Relaxed structures: Cr23C6

In Cr23C6, one Cr atom in 23 (3-fold site) was replaced by Mn or Mo. All runs used one cell of 29 atoms, in which the atoms and the lattice relaxed.

Cr23C6 (Fm-3m), relaxed in MS-B86bl (VASP):
{"group": "Fm-3m", "cell": {"a": 10.463}, "sites": [["C", "24e", 0, 0, 0.2774], ["Cr", "4a", 0, 0, 0], ["Cr", "8c", 0.25, 0.25, 0.25], ["Cr", "32f", 0.1196, 0.1196, 0.3804], ["Cr", "48h", 0, 0.1706, 0.1706]]}

Cr23C6 (Fm-3m), relaxed in HISS (our DFT code):
{"group": "Fm-3m", "cell": {"a": 10.349}, "sites": [["C", "24e", 0, 0, 0.2783], ["Cr", "4a", 0, 0, 0], ["Cr", "8c", 0.25, 0.25, 0.25], ["Cr", "32f", 0.1196, 0.1196, 0.3804], ["Cr", "48h", 0, 0.1745, 0.1745]]}

Mn substituting for Cr (3-fold site) in Cr23C6 (Fm-3m), 1 in 23, relaxed in r2SCAN (our DFT code):
{"group": "R3m", "cell": {"a": 7.395, "c": 18.167}, "sites": [["C", "9b", 0.0402, 0.5201, 0.2405], ["C", "9b", 0.1852, 0.3703, 0.092], ["Cr", "3a", 0, 0, 0.0027], ["Cr", "3a", 0, 0, 0.2496], ["Cr", "3a", 0, 0, 0.38], ["Cr", "3a", 0, 0, 0.7481], ["Cr", "9b", 0.0145, 0.5073, 0.127], ["Cr", "9b", 0.108, 0.554, 0.5538], ["Cr", "9b", 0.1748, 0.3495, 0.2059], ["Cr", "9b", 0.2194, 0.4388, 0.7808], ["Cr", "18c", 0.0078, 0.3348, 0.3333], ["Mn", "3a", 0, 0, 0.6198]]}

Mn substituting for Cr (3-fold site) in Cr23C6 (Fm-3m), 1 in 23, relaxed in PBEsol (our DFT code):
{"group": "R3m", "cell": {"a": 7.363, "c": 18.082}, "sites": [["C", "9b", 0.0376, 0.5188, 0.2412], ["C", "9b", 0.1841, 0.3682, 0.0917], ["Cr", "3a", 0, 0, 0.002], ["Cr", "3a", 0, 0, 0.2496], ["Cr", "3a", 0, 0, 0.3807], ["Cr", "3a", 0, 0, 0.7482], ["Cr", "9b", 0.0158, 0.5079, 0.1271], ["Cr", "9b", 0.1081, 0.554, 0.5538], ["Cr", "9b", 0.1754, 0.3508, 0.2059], ["Cr", "9b", 0.2198, 0.4396, 0.7804], ["Cr", "18c", 0.0073, 0.3346, 0.3333], ["Mn", "3a", 0, 0, 0.6191]]}

Mn substituting for Cr (3-fold site) in Cr23C6 (Fm-3m), 1 in 23, relaxed in r2SCAN+rVV10 (our DFT code):
{"group": "R3m", "cell": {"a": 7.381, "c": 18.13}, "sites": [["C", "9b", 0.0401, 0.5201, 0.2406], ["C", "9b", 0.1851, 0.3702, 0.092], ["Cr", "3a", 0, 0, 0.0027], ["Cr", "3a", 0, 0, 0.2496], ["Cr", "3a", 0, 0, 0.38], ["Cr", "3a", 0, 0, 0.7481], ["Cr", "9b", 0.0143, 0.5072, 0.127], ["Cr", "9b", 0.1079, 0.554, 0.5538], ["Cr", "9b", 0.1747, 0.3495, 0.206], ["Cr", "9b", 0.2194, 0.4388, 0.7808], ["Cr", "18c", 0.0079, 0.3348, 0.3333], ["Mn", "3a", 0, 0, 0.6198]]}

Mn substituting for Cr (3-fold site) in Cr23C6 (Fm-3m), 1 in 23, relaxed in HSE06 (our DFT code):
{"group": "R3m", "cell": {"a": 7.33, "c": 18.044}, "sites": [["C", "9b", 0.0427, 0.5213, 0.2398], ["C", "9b", 0.1844, 0.3688, 0.0909], ["Cr", "3a", 0, 0, 0.0075], ["Cr", "3a", 0, 0, 0.2498], ["Cr", "3a", 0, 0, 0.379], ["Cr", "3a", 0, 0, 0.7467], ["Cr", "9b", 0.0157, 0.5079, 0.1272], ["Cr", "9b", 0.1085, 0.5542, 0.5538], ["Cr", "9b", 0.1745, 0.3489, 0.2052], ["Cr", "9b", 0.2175, 0.4349, 0.7828], ["Cr", "18c", 0.0102, 0.3364, 0.333], ["Mn", "3a", 0, 0, 0.6201]]}

Mo substituting for Cr (3-fold site) in Cr23C6 (Fm-3m), 1 in 23, relaxed in r2SCAN (our DFT code):
{"group": "R3m", "cell": {"a": 7.468, "c": 18.195}, "sites": [["C", "9b", 0.0389, 0.5195, 0.2393], ["C", "9b", 0.1791, 0.3581, 0.0926], ["Cr", "3a", 0, 0, 0.0057], ["Cr", "3a", 0, 0, 0.2454], ["Cr", "3a", 0, 0, 0.6185], ["Cr", "3a", 0, 0, 0.7497], ["Cr", "9b", 0.0097, 0.5049, 0.1266], ["Cr", "9b", 0.1084, 0.5542, 0.5547], ["Cr", "9b", 0.1756, 0.3512, 0.206], ["Cr", "9b", 0.219, 0.438, 0.7817], ["Cr", "18c", 0.0063, 0.3387, 0.333], ["Mo", "3a", 0, 0, 0.3803]]}

Mo substituting for Cr (3-fold site) in Cr23C6 (Fm-3m), 1 in 23, relaxed in PBEsol (our DFT code):
{"group": "R3m", "cell": {"a": 7.434, "c": 18.105}, "sites": [["C", "9b", 0.0363, 0.5181, 0.2401], ["C", "9b", 0.1784, 0.3569, 0.0923], ["Cr", "3a", 0, 0, 0.0043], ["Cr", "3a", 0, 0, 0.2454], ["Cr", "3a", 0, 0, 0.6183], ["Cr", "3a", 0, 0, 0.7497], ["Cr", "9b", 0.0107, 0.5053, 0.1268], ["Cr", "9b", 0.1083, 0.5542, 0.5547], ["Cr", "9b", 0.1764, 0.3528, 0.2059], ["Cr", "9b", 0.2194, 0.4388, 0.7812], ["Cr", "18c", 0.0058, 0.3382, 0.3331], ["Mo", "3a", 0, 0, 0.3808]]}

Mo substituting for Cr (3-fold site) in Cr23C6 (Fm-3m), 1 in 23, relaxed in r2SCAN+rVV10 (our DFT code):
{"group": "R3m", "cell": {"a": 7.453, "c": 18.158}, "sites": [["C", "9b", 0.0388, 0.5194, 0.2393], ["C", "9b", 0.179, 0.358, 0.0926], ["Cr", "3a", 0, 0, 0.0056], ["Cr", "3a", 0, 0, 0.2454], ["Cr", "3a", 0, 0, 0.6186], ["Cr", "3a", 0, 0, 0.7497], ["Cr", "9b", 0.0095, 0.5048, 0.1265], ["Cr", "9b", 0.1083, 0.5541, 0.5547], ["Cr", "9b", 0.1756, 0.3512, 0.206], ["Cr", "9b", 0.219, 0.4379, 0.7817], ["Cr", "18c", 0.0064, 0.3387, 0.333], ["Mo", "3a", 0, 0, 0.3804]]}

Mo substituting for Cr (3-fold site) in Cr23C6 (Fm-3m), 1 in 23, relaxed in MS-B86bl (VASP):
{"group": "R3m", "cell": {"a": 7.455, "c": 18.174}, "sites": [["C", "9b", 0.0384, 0.5192, 0.2394], ["C", "9b", 0.1789, 0.3578, 0.0922], ["Cr", "3a", 0, 0, 0.0063], ["Cr", "3a", 0, 0, 0.245], ["Cr", "3a", 0, 0, 0.6188], ["Cr", "3a", 0, 0, 0.7496], ["Cr", "9b", 0.0083, 0.5042, 0.1265], ["Cr", "9b", 0.108, 0.554, 0.5546], ["Cr", "9b", 0.1751, 0.3503, 0.2059], ["Cr", "9b", 0.2185, 0.4371, 0.782], ["Cr", "18c", 0.0071, 0.339, 0.333], ["Mo", "3a", 0, 0, 0.3806]]}

Mo substituting for Cr (3-fold site) in Cr23C6 (Fm-3m), 1 in 23, relaxed in HSE06 (our DFT code):
{"group": "R3m", "cell": {"a": 7.399, "c": 18.09}, "sites": [["C", "9b", 0.0413, 0.5207, 0.2383], ["C", "9b", 0.1777, 0.3554, 0.0913], ["Cr", "3a", 0, 0, 0.0119], ["Cr", "3a", 0, 0, 0.2452], ["Cr", "3a", 0, 0, 0.6179], ["Cr", "3a", 0, 0, 0.7496], ["Cr", "9b", 0.0097, 0.5048, 0.1263], ["Cr", "9b", 0.1095, 0.5548, 0.555], ["Cr", "9b", 0.1754, 0.3507, 0.2051], ["Cr", "9b", 0.2174, 0.4348, 0.7838], ["Cr", "18c", 0.0078, 0.3406, 0.3326], ["Mo", "3a", 0, 0, 0.3805]]}

Mo substituting for Cr (3-fold site) in Cr23C6 (Fm-3m), 1 in 23, relaxed in HISS (our DFT code) (doubtful: the cells may differ in a second way, such as a distortion that only some of them made, so their differences needn't come from the stated change):
{"group": "R3m", "cell": {"a": 7.349, "c": 18.158}, "sites": [["C", "9b", 0.0211, 0.5105, 0.244], ["C", "9b", 0.1908, 0.3816, 0.0981], ["Cr", "3a", 0, 0, 0.2451], ["Cr", "3a", 0, 0, 0.3858], ["Cr", "3a", 0, 0, 0.7553], ["Cr", "3a", 0, 0, 0.9764], ["Cr", "9b", 0.0136, 0.5068, 0.1301], ["Cr", "9b", 0.0992, 0.5496, 0.547], ["Cr", "9b", 0.1707, 0.3414, 0.2081], ["Cr", "9b", 0.2221, 0.4441, 0.7751], ["Cr", "18c", 0.0126, 0.3388, 0.0015], ["Mo", "3a", 0, 0, 0.6211]]}
